Sr2SnCl8 (C2/m)

Sr2SnCl8 was derived from Sr2SnF8 (C2/m) by replacing F by Cl.

Method
r2SCAN: meta-GGA DFT (VASP), gave the structure
HSE06: hybrid DFT (VASP), at the r2SCAN geometry
PBEsol: plane-wave DFT (GPAW), relaxed for itself

Computing times, on virtual CPUs of a shared Intel Xeon server
Method | k-points | One run
r2SCAN (VASP) | 4×4×5 | not given
PBEsol (GPAW) | 4×4×5 | 4.3 min on 4 CPUs
revTPSS (VASP) | 4×4×5 | not given
DD-r2SCANH (VASP) | 2×2×3 | not given
HSE06 (VASP) | 2×2×3 | not given
One run is the wall time to compute the 11-atom cell from scratch, at fixed geometry with those k-points, plus any analysis of its bands, orbitals and charges, which differs between methods. One run of DD-r2SCANH (VASP) leaves out the run for its permittivity. Semilocal runs correct the energies, forces and stresses of HSE06 (VASP) for a coarse k-mesh, and a single run's time leaves them out.

A machine-learned potential finds that this structure, once disturbed, distorts and gains at least 10 meV per atom. Optical values are for the mean permittivity over polarisations, from direct transitions, broadened by 0.1 eV or more, and lack excitons, local fields and phonons. They have a k-mesh of their own (6×6×8), which can leave them a few per cent off. For HSE06 they come from the transitions of r2SCAN, all moved by the difference between the direct gaps, which can jump by a few tenths of an eV where that gap changes its k-point or its bands. The onset of absorption is not the band gap. In tests on known crystals, it was typically 23% too low in PBEsol and 8% too low in r2SCAN, but 9% too high with the hybrid HSE06. In tests on transparent crystals, the index at 589 nm was typically 11% too high in PBEsol and 6% too high in r2SCAN, and 3 or 4% off with the hybrid HSE06. The HSE06 k-mesh is coarse, which can put its gap about 0.05 eV off.

Structure
Monoclinic, C2/m (No. 12), with a = 12.116 Å, b = 9.350 Å, c = 5.875 Å, β = 110.5°
Cl 4i (0.1170, 0, 0.750), 4i (0.4057, 0, 0.188), 8j (0.1365, 0.182, 0.262)
Sr 4i (0.3440, 0, 0.638)
Sn 2a (0, 0, 0)

Properties
Property | Method and value
Band gap (eV) | r2SCAN gives 2.59, HSE06 gives 3.40, PBEsol gives 1.99
Formation energy (eV/atom) | r2SCAN gives −2.008, PBEsol gives −1.812
Volume per atom (Å³) | r2SCAN gives 28.34, PBEsol gives 27.59
Onset of strong absorption (10 per μm), in eV | r2SCAN gives 4.35, HSE06 gives 5.08, PBEsol gives 3.77
Reflectance at 589 nm (%) | r2SCAN gives 9.1, HSE06 gives 8.0, PBEsol gives 11.8
Refractive index at 589 nm | r2SCAN gives 1.86, HSE06 gives 1.79, PBEsol gives 2.05

In r2SCAN the gap is direct; the valence edge is mainly Cl p; the conduction edge is mainly Sn s and Cl p. The hybrid DD-r2SCANH in the program VASP disagrees on the band gap, giving 4.86 eV.

Stability
At 0 K, the machine-learned potential PET-MAD-S 1.6+D3(BJ) finds almost no stiffness against one strain.